Relaxed structures: Ba4SbTe2Br

Films of Ba4SbTe2Br with (100) faces were cut to different thicknesses. Each has the bulk's composition, and bare surfaces. Indices refer to the conventional cell of the ordered crystal (I4/mmm). On the tetragonal axes of the simpler crystal in which Br and Sb aren't told apart, (100) is of the type {110}. The in-plane lattice was held at the bulk's, and all atoms relaxed.

Ba4SbTe2Br (I4/mmm), relaxed in OFR2 (VASP):
{"group": "I4/mmm", "cell": {"a": 6.893, "c": 13.894}, "sites": [["Ba", "4c", 0, 0.5, 0], ["Ba", "4e", 0, 0, 0.2417], ["Br", "2b", 0, 0, 0.5], ["Sb", "2a", 0, 0, 0], ["Te", "4d", 0, 0.5, 0.25]]}

The (100) surface of Ba4SbTe2Br (I4/mmm), 3.4 Å film, relaxed in HSE06 (our DFT code):
8
Lattice="14.1352 0 0 0 6.9887 0 0 0 13" pbc="T T F"
Ba 0 0 6.5
Te 3.357 0 6.5
Ba 7.068 0 6.5
Te 10.778 0 6.5
Br 0 3.494 6.5
Ba 3.801 3.494 6.5
Sb 7.068 3.494 6.5
Ba 10.334 3.494 6.5

The (100) surface of Ba4SbTe2Br (I4/mmm), 3.4 Å film, relaxed in PBEsol (our DFT code):
8
Lattice="13.8665 0 0 0 6.8837 0 0 0 13" pbc="T T F"
Ba 0 0 6.5
Te 3.317 0 6.5
Ba 6.933 0 6.5
Te 10.55 0 6.5
Br 0 3.442 6.5
Ba 3.691 3.442 6.5
Sb 6.933 3.442 6.5
Ba 10.176 3.442 6.5

The (100) surface of Ba4SbTe2Br (I4/mmm), 3.4 Å film, relaxed in r2SCAN (our DFT code):
8
Lattice="14.1385 0 0 0 7.0022 0 0 0 13" pbc="T T F"
Ba 0 0 6.5
Te 3.364 0 6.5
Ba 7.069 0 6.5
Te 10.774 0 6.5
Br 0 3.501 6.5
Ba 3.79 3.501 6.5
Sb 7.069 3.501 6.5
Ba 10.348 3.501 6.5

The (100) surface of Ba4SbTe2Br (I4/mmm), 6.9 Å film, relaxed in HSE06 (our DFT code):
16
Lattice="14.1352 0 0 0 6.9887 0 0 0 16.4418" pbc="T T F"
Te 3.467 0 6.396
Ba 7.068 0 6.387
Te 10.668 0 6.396
Sb 7.068 3.494 6.455
Br 0 3.494 6.627
Ba 3.702 3.494 6.59
Ba 10.433 3.494 6.59
Ba 0 0 6.68
Br 7.068 0 9.815
Ba 7.068 3.494 9.762
Ba 3.365 0 9.852
Ba 10.77 0 9.852
Sb 0 0 9.986
Te 3.601 3.494 10.046
Te 10.534 3.494 10.046
Ba 0 3.494 10.055

The (100) surface of Ba4SbTe2Br (I4/mmm), 6.9 Å film, relaxed in PBEsol (our DFT code):
16
Lattice="13.8665 0 0 0 6.8837 0 0 0 16.4418" pbc="T T F"
Te 3.413 0 6.424
Ba 6.933 0 6.417
Te 10.453 0 6.424
Sb 6.933 3.442 6.511
Ba 3.594 3.442 6.609
Ba 10.273 3.442 6.609
Ba 0 0 6.671
Br 0 3.442 6.662
Ba 3.34 0 9.832
Br 6.933 0 9.78
Ba 10.527 0 9.832
Ba 6.933 3.442 9.77
Sb 0 0 9.931
Ba 0 3.442 10.025
Te 3.52 3.442 10.018
Te 10.347 3.442 10.018

The (100) surface of Ba4SbTe2Br (I4/mmm), 6.9 Å film, relaxed in r2SCAN (our DFT code):
16
Lattice="14.1385 0 0 0 7.0022 0 0 0 16.4418" pbc="T T F"
Te 3.469 0 6.395
Ba 7.069 0 6.372
Te 10.67 0 6.395
Sb 7.069 3.501 6.453
Br 0 3.501 6.643
Ba 3.69 3.501 6.58
Ba 10.448 3.501 6.58
Ba 0 0 6.682
Br 7.069 0 9.799
Ba 7.069 3.501 9.76
Ba 3.379 0 9.861
Ba 10.759 0 9.861
Sb 0 0 9.989
Te 3.601 3.501 10.047
Te 10.538 3.501 10.047
Ba 0 3.501 10.07

The (100) surface of Ba4SbTe2Br (I4/mmm), 10.3 Å film, relaxed in HSE06 (our DFT code):
24
Lattice="14.1352 0 0 0 6.9887 0 0 0 19.8835" pbc="T T F"
Te 3.455 0 6.391
Ba 7.068 0 6.412
Te 10.681 0 6.391
Br 0 3.494 6.538
Ba 3.739 3.494 6.508
Sb 7.068 3.494 6.493
Ba 10.396 3.494 6.508
Ba 0 0 6.624
Sb 0 0 9.942
Ba 3.438 0 9.942
Br 7.068 0 9.942
Ba 10.697 0 9.942
Ba 0 3.494 9.942
Te 3.523 3.494 9.942
Ba 7.068 3.494 9.942
Te 10.612 3.494 9.942
Ba 0 0 13.26
Br 0 3.494 13.345
Ba 3.739 3.494 13.376
Sb 7.068 3.494 13.391
Ba 10.396 3.494 13.376
Te 3.455 0 13.492
Ba 7.068 0 13.471
Te 10.681 0 13.492

The (100) surface of Ba4SbTe2Br (I4/mmm), 10.3 Å film, relaxed in PBEsol (our DFT code):
24
Lattice="13.8665 0 0 0 6.8837 0 0 0 19.8835" pbc="T T F"
Te 3.4 0 6.45
Ba 6.933 0 6.483
Te 10.467 0 6.45
Br 0 3.442 6.598
Ba 3.627 3.442 6.553
Sb 6.933 3.442 6.558
Ba 10.24 3.442 6.553
Ba 0 0 6.66
Sb 0 0 9.942
Ba 3.41 0 9.942
Br 6.933 0 9.942
Ba 10.456 0 9.942
Ba 0 3.442 9.942
Te 3.459 3.442 9.942
Ba 6.933 3.442 9.942
Te 10.408 3.442 9.942
Ba 0 0 13.223
Br 0 3.442 13.285
Ba 3.627 3.442 13.33
Sb 6.933 3.442 13.325
Ba 10.24 3.442 13.33
Te 3.4 0 13.433
Ba 6.933 0 13.4
Te 10.467 0 13.433

The (100) surface of Ba4SbTe2Br (I4/mmm), 10.3 Å film, relaxed in r2SCAN (our DFT code):
24
Lattice="14.1385 0 0 0 7.0022 0 0 0 19.8835" pbc="T T F"
Te 3.458 0 6.384
Ba 7.069 0 6.412
Te 10.681 0 6.384
Br 0 3.501 6.543
Ba 3.728 3.501 6.496
Sb 7.069 3.501 6.493
Ba 10.411 3.501 6.496
Ba 0 0 6.617
Sb 0 0 9.942
Ba 3.449 0 9.942
Br 7.069 0 9.942
Ba 10.689 0 9.942
Ba 0 3.501 9.942
Te 3.525 3.501 9.942
Ba 7.069 3.501 9.942
Te 10.613 3.501 9.942
Ba 0 0 13.267
Br 0 3.501 13.34
Ba 3.728 3.501 13.387
Sb 7.069 3.501 13.391
Ba 10.411 3.501 13.387
Te 3.458 0 13.499
Ba 7.069 0 13.471
Te 10.681 0 13.499

The (100) surface of Ba4SbTe2Br (I4/mmm), 13.8 Å film, relaxed in HSE06 (our DFT code):
32
Lattice="14.1352 0 0 0 6.9887 0 0 0 23.3253" pbc="T T F"
Te 3.459 0 6.337
Te 10.676 0 6.337
Ba 7.068 0 6.361
Br 0 3.494 6.537
Ba 3.731 3.494 6.493
Sb 7.068 3.494 6.476
Ba 10.404 3.494 6.493
Ba 0 0 6.617
Sb 0 0 9.94
Ba 3.407 0 9.872
Br 7.068 0 9.901
Ba 10.729 0 9.872
Ba 0 3.494 9.946
Te 3.532 3.494 9.932
Ba 7.068 3.494 9.899
Te 10.603 3.494 9.932
Ba 0 0 13.427
Te 3.536 0 13.394
Ba 7.068 0 13.379
Te 10.599 0 13.394
Br 0 3.494 13.424
Sb 7.068 3.494 13.385
Ba 3.661 3.494 13.454
Ba 10.474 3.494 13.454
Ba 7.068 3.494 16.708
Sb 0 0 16.849
Ba 3.337 0 16.833
Br 7.068 0 16.789
Ba 10.798 0 16.833
Ba 0 3.494 16.965
Te 3.608 3.494 16.988
Te 10.527 3.494 16.988

The (100) surface of Ba4SbTe2Br (I4/mmm), 13.8 Å film, relaxed in PBEsol (our DFT code):
32
Lattice="13.8665 0 0 0 6.8837 0 0 0 23.3253" pbc="T T F"
Te 3.405 0 6.414
Te 10.461 0 6.414
Ba 6.933 0 6.458
Br 0 3.442 6.628
Ba 3.618 3.442 6.566
Sb 6.933 3.442 6.58
Ba 10.249 3.442 6.566
Ba 0 0 6.669
Ba 3.38 0 9.897
Br 6.933 0 9.924
Ba 10.486 0 9.897
Ba 6.933 3.442 9.94
Sb 0 0 9.952
Ba 0 3.442 9.983
Te 3.466 3.442 9.96
Te 10.401 3.442 9.96
Ba 6.933 0 13.342
Ba 0 0 13.385
Te 3.467 0 13.365
Te 10.399 0 13.365
Br 0 3.442 13.402
Ba 3.553 3.442 13.429
Sb 6.933 3.442 13.373
Ba 10.313 3.442 13.429
Sb 0 0 16.745
Br 6.933 0 16.698
Ba 6.933 3.442 16.656
Ba 3.315 0 16.759
Ba 10.551 0 16.759
Ba 0 3.442 16.867
Te 3.528 3.442 16.912
Te 10.339 3.442 16.912

The (100) surface of Ba4SbTe2Br (I4/mmm), 13.8 Å film, relaxed in r2SCAN (our DFT code):
32
Lattice="14.1385 0 0 0 7.0022 0 0 0 23.3253" pbc="T T F"
Te 3.462 0 6.326
Te 10.676 0 6.326
Ba 7.069 0 6.356
Br 0 3.501 6.544
Ba 3.718 3.501 6.477
Sb 7.069 3.501 6.473
Ba 10.42 3.501 6.477
Ba 0 0 6.608
Sb 0 0 9.938
Ba 3.418 0 9.869
Br 7.069 0 9.893
Ba 10.72 0 9.869
Te 3.533 3.501 9.928
Ba 7.069 3.501 9.895
Te 10.606 3.501 9.928
Ba 0 3.501 9.953
Ba 0 0 13.43
Te 3.536 0 13.398
Ba 7.069 0 13.372
Te 10.602 0 13.398
Br 0 3.501 13.433
Sb 7.069 3.501 13.387
Ba 3.651 3.501 13.456
Ba 10.487 3.501 13.456
Ba 7.069 3.501 16.718
Ba 3.351 0 16.849
Br 7.069 0 16.782
Ba 10.788 0 16.849
Sb 0 0 16.852
Ba 0 3.501 16.969
Te 3.607 3.501 16.999
Te 10.531 3.501 16.999
